Relaxed structures: CaSc2Si2O8

Biaxial strain was applied to CaSc2Si2O8 in the (0001) plane. Positive strain is tensile. Indices refer to the conventional cell of the ordered crystal (P-3c1). The atoms and the rest of the lattice relaxed, so that the only stress is the imposed one.

CaSc2Si2O8 (P-3c1), -0.8% biaxial strain in the (0001) plane, relaxed in PBE (Quantum ESPRESSO):
{"group": "P-3c1", "cell": {"a": 5.327, "c": 15.601}, "sites": [["Ca", "2b", 0, 0, 0], ["O", "4d", "1/3", "2/3", 0.2304], ["O", "12g", 0.032, 0.3815, 0.5922], ["Sc", "4d", "1/3", "2/3", 0.3541], ["Si", "4d", "1/3", "2/3", 0.1263]]}

CaSc2Si2O8 (P-3c1), -1.6% biaxial strain in the (0001) plane, relaxed in PBE (Quantum ESPRESSO):
{"group": "P-3c1", "cell": {"a": 5.284, "c": 15.735}, "sites": [["Ca", "2b", 0, 0, 0], ["O", "4d", "1/3", "2/3", 0.2292], ["O", "12g", 0.0301, 0.3793, 0.5923], ["Sc", "4d", "1/3", "2/3", 0.3522], ["Si", "4d", "1/3", "2/3", 0.126]]}

CaSc2Si2O8 (P-3c1), -2.4% biaxial strain in the (0001) plane, relaxed in PBE (Quantum ESPRESSO):
{"group": "P-3c1", "cell": {"a": 5.241, "c": 15.868}, "sites": [["Ca", "2b", 0, 0, 0], ["O", "4d", "1/3", "2/3", 0.228], ["O", "12g", 0.0281, 0.377, 0.5925], ["Sc", "4d", "1/3", "2/3", 0.3505], ["Si", "4d", "1/3", "2/3", 0.1257]]}

CaSc2Si2O8 (P-3c1), -2.4% biaxial strain in the (0001) plane, other dimensions held, relaxed in PBE (Quantum ESPRESSO):
{"group": "P-3c1", "cell": {"a": 5.241, "c": 15.47}, "sites": [["Ca", "2b", 0, 0, 0], ["O", "4d", "1/3", "2/3", 0.229], ["O", "12g", 0.0298, 0.3765, 0.5907], ["Sc", "4d", "1/3", "2/3", 0.3533], ["Si", "4d", "1/3", "2/3", 0.1245]]}
